Relaxed structures: Ge13Si3

The amount of As in Ge13Si3 was varied, by putting it in place of one Ge atom (site 1 of 13) in cells of 48 and 16 atoms. In each cell the atoms and the lattice relaxed.

Ge13Si3 (P3m1), relaxed in PBEsol (GPAW):
{"group": "P3m1", "cell": {"a": 3.977, "c": 26.105}, "sites": [["Ge", "1a", 0, 0, 0.0485], ["Ge", "1a", 0, 0, 0.2075], ["Ge", "1a", 0, 0, 0.5427], ["Ge", "1a", 0, 0, 0.7017], ["Ge", "1a", 0, 0, 0.7956], ["Ge", "1a", 0, 0, 0.9546], ["Ge", "1b", "1/3", "2/3", 0.0806], ["Ge", "1b", "1/3", "2/3", 0.1753], ["Ge", "1b", "1/3", "2/3", 0.5749], ["Ge", "1b", "1/3", "2/3", 0.6696], ["Ge", "1c", "2/3", "1/3", 0.4208], ["Ge", "1c", "2/3", "1/3", 0.8277], ["Ge", "1c", "2/3", "1/3", 0.9225], ["Si", "1a", 0, 0, 0.2996], ["Si", "1a", 0, 0, 0.4509], ["Si", "1c", "2/3", "1/3", 0.3275]]}

As substituting for Ge (site 1 of 13) in Ge13Si3 (P3m1), 2.56% As, relaxed in PBEsol (GPAW):
{"group": "P31m", "cell": {"a": 6.905, "c": 26.067}, "sites": [["As", "1a", 0, 0, 0.7916], ["Ge", "1a", 0, 0, 0.046], ["Ge", "1a", 0, 0, 0.2046], ["Ge", "1a", 0, 0, 0.2987], ["Ge", "1a", 0, 0, 0.4575], ["Ge", "1a", 0, 0, 0.952], ["Ge", "2b", "1/3", "2/3", 0.0453], ["Ge", "2b", "1/3", "2/3", 0.2046], ["Ge", "2b", "1/3", "2/3", 0.2987], ["Ge", "2b", "1/3", "2/3", 0.458], ["Ge", "2b", "1/3", "2/3", 0.7903], ["Ge", "2b", "1/3", "2/3", 0.9511], ["Ge", "3c", 0, 0.3319, 0.9199], ["Ge", "3c", 0, 0.3335, 0.3307], ["Ge", "3c", 0, 0.3337, 0.4257], ["Ge", "3c", 0, 0.338, 0.8248], ["Ge", "3c", 0, 0.6662, 0.0774], ["Ge", "3c", 0, 0.6665, 0.1727], ["Ge", "3c", 0, 0.6678, 0.5791], ["Si", "1a", 0, 0, 0.5493], ["Si", "1a", 0, 0, 0.6988], ["Si", "2b", "1/3", "2/3", 0.55], ["Si", "2b", "1/3", "2/3", 0.6986], ["Si", "3c", 0, 0.6662, 0.6726]]}

As substituting for Ge (site 1 of 13) in Ge13Si3 (P3m1), 7.69% As, relaxed in PBEsol (GPAW):
16
Lattice="4.0109 0 0 -2.0054 3.4735 0 0 0 25.8753" pbc="T T T"
Ge 0 0 1.3
Ge 0 2.316 2.094
Ge 0 2.316 4.566
As 0 0 5.414
Si 0 0 7.814
Si 2.005 1.158 8.429
Ge 2.005 1.158 10.862
Si 0 0 11.61
Ge 0 0 14.011
Ge 0 2.316 14.837
Ge 0 2.316 17.316
Ge 0 0 18.137
Ge 0 0 20.592
Ge 2.005 1.158 21.411
Ge 2.005 1.158 23.895
Ge 0 0 24.714
